Relaxed structures: MnNF

A uniaxial stress strained MnNF along [001]. Positive strain is tensile. Indices refer to the conventional cell of the ordered crystal (Pmn21). The atoms and the rest of the lattice relaxed, so that the only stress is the imposed one.

MnNF (Pmn21), -2% uniaxial strain along [001], spin-polarized, relaxed in PBEsol (VASP):
{"group": "Pmn2_1", "cell": {"a": 2.86, "b": 9.681, "c": 4.504}, "sites": [["F", "2a", 0, 0.2069, 0.7506], ["F", "2a", 0, 0.5267, 0.2878], ["Mn", "2a", 0, 0.3604, 0.0297], ["Mn", "2a", 0, 0.9045, 0.5254], ["N", "2a", 0, 0.0345, 0.2157], ["N", "2a", 0, 0.7237, 0.6909]]}

MnNF (Pmn21), -1% uniaxial strain along [001], spin-polarized, relaxed in PBEsol (VASP):
{"group": "Pmn2_1", "cell": {"a": 2.857, "b": 9.649, "c": 4.55}, "sites": [["F", "2a", 0, 0.2077, 0.7523], ["F", "2a", 0, 0.5259, 0.2912], ["Mn", "2a", 0, 0.3606, 0.031], ["Mn", "2a", 0, 0.9051, 0.5236], ["N", "2a", 0, 0.0336, 0.2123], ["N", "2a", 0, 0.7244, 0.6896]]}

MnNF (Pmn21), +1% uniaxial strain along [001], spin-polarized, relaxed in PBEsol (VASP):
{"group": "Pmn2_1", "cell": {"a": 2.852, "b": 9.587, "c": 4.642}, "sites": [["F", "2a", 0, 0.2096, 0.756], ["F", "2a", 0, 0.5244, 0.2974], ["Mn", "2a", 0, 0.3612, 0.0337], ["Mn", "2a", 0, 0.9062, 0.5201], ["N", "2a", 0, 0.0315, 0.2056], ["N", "2a", 0, 0.7256, 0.6871]]}

MnNF (Pmn21), +2% uniaxial strain along [001], spin-polarized, relaxed in PBEsol (VASP):
{"group": "Pmn2_1", "cell": {"a": 2.849, "b": 9.554, "c": 4.688}, "sites": [["F", "2a", 0, 0.2105, 0.7578], ["F", "2a", 0, 0.5232, 0.3011], ["Mn", "2a", 0, 0.3614, 0.0353], ["Mn", "2a", 0, 0.9069, 0.5181], ["N", "2a", 0, 0.0303, 0.2019], ["N", "2a", 0, 0.7264, 0.6859]]}

MnNF (Pmn21), +2% uniaxial strain along [001], other dimensions held, spin-polarized, relaxed in PBEsol (VASP):
{"group": "Pmn2_1", "cell": {"a": 2.854, "b": 9.618, "c": 4.688}, "sites": [["F", "2a", 0, 0.2099, 0.7579], ["F", "2a", 0, 0.5224, 0.306], ["Mn", "2a", 0, 0.361, 0.0366], ["Mn", "2a", 0, 0.9069, 0.5163], ["N", "2a", 0, 0.0302, 0.1994], ["N", "2a", 0, 0.7272, 0.6839]]}
